Relaxed structures: Hg7In

In Hg7In, every Hg atom was replaced by Cu, Ag or Pt. Each began in the structure of Hg7In, and the atoms and the lattice relaxed within its symmetry.

Hg7In (Fm-3m), relaxed in r2SCAN (our DFT code):
{"group": "Fm-3m", "cell": {"a": 9.485}, "sites": [["Hg", "4a", 0, 0, 0], ["Hg", "24d", 0, 0.25, 0.25], ["In", "4b", 0, 0, 0.5]]}

Hg7In (Fm-3m), relaxed in PBEsol (our DFT code):
{"group": "Fm-3m", "cell": {"a": 9.109}, "sites": [["Hg", "4a", 0, 0, 0], ["Hg", "24d", 0, 0.25, 0.25], ["In", "4b", 0, 0, 0.5]]}

Hg7In (Fm-3m), relaxed in MS1 (VASP):
{"group": "Fm-3m", "cell": {"a": 9.318}, "sites": [["Hg", "4a", 0, 0, 0], ["Hg", "24d", 0, 0.25, 0.25], ["In", "4b", 0, 0, 0.5]]}

Hg7In (Fm-3m), relaxed in HISS (our DFT code):
{"group": "Fm-3m", "cell": {"a": 9.369}, "sites": [["Hg", "4a", 0, 0, 0], ["Hg", "24d", 0, 0.25, 0.25], ["In", "4b", 0, 0, 0.5]]}

Hg7In (Fm-3m), relaxed in HSE06 (our DFT code):
{"group": "Fm-3m", "cell": {"a": 9.556}, "sites": [["Hg", "4a", 0, 0, 0], ["Hg", "24d", 0, 0.25, 0.25], ["In", "4b", 0, 0, 0.5]]}

Cu7In (Fm-3m), relaxed in PBEsol (our DFT code):
{"group": "Fm-3m", "cell": {"a": 7.371}, "sites": [["Cu", "4a", 0, 0, 0], ["Cu", "24d", 0, 0.25, 0.25], ["In", "4b", 0, 0, 0.5]]}

Cu7In (Fm-3m), relaxed in MS1 (VASP):
{"group": "Fm-3m", "cell": {"a": 7.365}, "sites": [["Cu", "4a", 0, 0, 0], ["Cu", "24d", 0, 0.25, 0.25], ["In", "4b", 0, 0, 0.5]]}

Cu7In (Fm-3m), relaxed in HSE06 (our DFT code):
{"group": "Fm-3m", "cell": {"a": 7.506}, "sites": [["Cu", "4a", 0, 0, 0], ["Cu", "24d", 0, 0.25, 0.25], ["In", "4b", 0, 0, 0.5]]}

Ag7In (Fm-3m), relaxed in PBEsol (our DFT code):
{"group": "Fm-3m", "cell": {"a": 8.192}, "sites": [["Ag", "4a", 0, 0, 0], ["Ag", "24d", 0, 0.25, 0.25], ["In", "4b", 0, 0, 0.5]]}

Ag7In (Fm-3m), relaxed in MS1 (VASP):
{"group": "Fm-3m", "cell": {"a": 8.245}, "sites": [["Ag", "4a", 0, 0, 0], ["Ag", "24d", 0, 0.25, 0.25], ["In", "4b", 0, 0, 0.5]]}

Ag7In (Fm-3m), relaxed in HSE06 (our DFT code):
{"group": "Fm-3m", "cell": {"a": 8.345}, "sites": [["Ag", "4a", 0, 0, 0], ["Ag", "24d", 0, 0.25, 0.25], ["In", "4b", 0, 0, 0.5]]}

Pt7In (Fm-3m), relaxed in r2SCAN (our DFT code):
{"group": "Fm-3m", "cell": {"a": 7.952}, "sites": [["In", "4b", 0, 0, 0.5], ["Pt", "4a", 0, 0, 0], ["Pt", "24d", 0, 0.25, 0.25]]}

Pt7In (Fm-3m), relaxed in PBEsol (our DFT code):
{"group": "Fm-3m", "cell": {"a": 7.908}, "sites": [["In", "4b", 0, 0, 0.5], ["Pt", "4a", 0, 0, 0], ["Pt", "24d", 0, 0.25, 0.25]]}

Pt7In (Fm-3m), relaxed in MS1 (VASP):
{"group": "Fm-3m", "cell": {"a": 7.873}, "sites": [["In", "4b", 0, 0, 0.5], ["Pt", "4a", 0, 0, 0], ["Pt", "24d", 0, 0.25, 0.25]]}

Pt7In (Fm-3m), relaxed in HISS (our DFT code):
{"group": "Fm-3m", "cell": {"a": 7.906}, "sites": [["In", "4b", 0, 0, 0.5], ["Pt", "4a", 0, 0, 0], ["Pt", "24d", 0, 0.25, 0.25]]}

Pt7In (Fm-3m), relaxed in HSE06 (our DFT code):
{"group": "Fm-3m", "cell": {"a": 7.932}, "sites": [["In", "4b", 0, 0, 0.5], ["Pt", "4a", 0, 0, 0], ["Pt", "24d", 0, 0.25, 0.25]]}

Pt7In (Fm-3m), held on the lattice of Hg7In, relaxed in r2SCAN (our DFT code):
{"group": "Fm-3m", "cell": {"a": 9.485}, "sites": [["In", "4b", 0, 0, 0.5], ["Pt", "4a", 0, 0, 0], ["Pt", "24d", 0, 0.25, 0.25]]}

Pt7In (Fm-3m), held on the lattice of Hg7In, relaxed in PBEsol (our DFT code):
{"group": "Fm-3m", "cell": {"a": 9.109}, "sites": [["In", "4b", 0, 0, 0.5], ["Pt", "4a", 0, 0, 0], ["Pt", "24d", 0, 0.25, 0.25]]}

Pt7In (Fm-3m), held on the lattice of Hg7In, relaxed in MS1 (VASP):
{"group": "Fm-3m", "cell": {"a": 9.318}, "sites": [["In", "4b", 0, 0, 0.5], ["Pt", "4a", 0, 0, 0], ["Pt", "24d", 0, 0.25, 0.25]]}

Pt7In (Fm-3m), held on the lattice of Hg7In, relaxed in HSE06 (our DFT code):
{"group": "Fm-3m", "cell": {"a": 9.556}, "sites": [["In", "4b", 0, 0, 0.5], ["Pt", "4a", 0, 0, 0], ["Pt", "24d", 0, 0.25, 0.25]]}
